Trigonal Zr3VS3Se5 from first principles

Zr3VS3Se5 was modelled from Mo3VS3Se5 (P3m1; itself made from MoSe2 by substitution) by replacing Mo by Zr.

How was it computed?
The geometry is from rev-vdW-DF2 (VASP, 500 eV cutoff) under symmetry constraints. Single-point runs followed with the hybrid HSE06+D3(BJ) (VASP).

Computing times, on virtual CPUs of a shared Intel Xeon server
Method | k-points | One run
rev-vdW-DF2 (VASP) | 11×11×1 | not given
r2SCAN+D3(BJ) (GPAW) | 11×11×1 | 5.3 min on 8 CPUs
HSE06+D3(BJ) (VASP) | 10×10×1 | not given
PBEsol+DMFT (w2dynamics) | 10×10×2 | not given
One run is the wall time to compute the 12-atom cell from scratch, at fixed geometry with those k-points, plus any analysis of its bands, orbitals and charges, which differs between methods. HSE06+D3(BJ) (VASP) takes its exact exchange from every second k-point along each axis. DMFT's k-points and times are for primitive cells, which can have fewer atoms, and one run covers its bands and all the iterations of its loop.

The formation energy's elemental references include the S8 molecule. HSE06+D3(BJ) tends to make a metal's bands too wide and its moments too large, so a GGA is often nearer to measurement. The density of states is a broadened average over interpolated bands, and can be 20% or more from the value at the Fermi level itself. The spins were started parallel, and another order may lie lower. A review of the runs doubts the density of states, as the average over energy may be far from the value at the Fermi level itself, and can even change the other way.

Where are the atoms?
data_Zr3VS3Se5
_symmetry_space_group_name_H-M 'P3m1'
_symmetry_Int_Tables_number 156
_cell_length_a 3.564
_cell_length_b 3.564
_cell_length_c 24.791
_cell_angle_alpha 90
_cell_angle_beta 90
_cell_angle_gamma 120
loop_
_atom_site_label
_atom_site_fract_x
_atom_site_fract_y
_atom_site_fract_z
S1 0.3333 0.6667 0.3188
S2 0.6667 0.3333 0.6789
S3 0.6667 0.3333 0.5676
V1 0.3333 0.6667 0.6232
Se1 0.3333 0.6667 0.4512
Se2 0.6667 0.3333 0.1977
Se3 0.6667 0.3333 0.0586
Se4 0.3333 0.6667 0.9347
Se5 0.3333 0.6667 0.7957
Zr1 0.6667 0.3333 0.3801
Zr2 0.3333 0.6667 0.1282
Zr3 0.6667 0.3333 0.8653

What does the calculation predict?
Property | Method and value
Formation energy (eV/atom) | rev-vdW-DF2 gives −1.124
Spin moment per atom (μB) | rev-vdW-DF2 gives 0.09, HSE06+D3(BJ) gives 0.09
Volume per atom (Å³) | rev-vdW-DF2 gives 22.73
Density of states within 0.4 eV of E_F (states/eV per atom) | rev-vdW-DF2 gives 0.46, HSE06+D3(BJ) gives 0.14

It has no band gap in rev-vdW-DF2, and the states at the Fermi level are mainly V d and Zr d. It has none in HSE06+D3(BJ) either. Dynamical mean-field theory (PBEsol+DMFT in w2dynamics; U = 4.9 eV and J = 0.64 eV on V d; a static U of 3 eV on S p and 3 eV on Se p) describes the paramagnet at 600 K. Such results depend on U and J, and some true Mott insulators stay metals. The paramagnet is a metal whose quasiparticles are damped, so its mass enhancement is rough. It has a mass enhancement of 1.7 and unscreened d moments of up to 0.8 μB.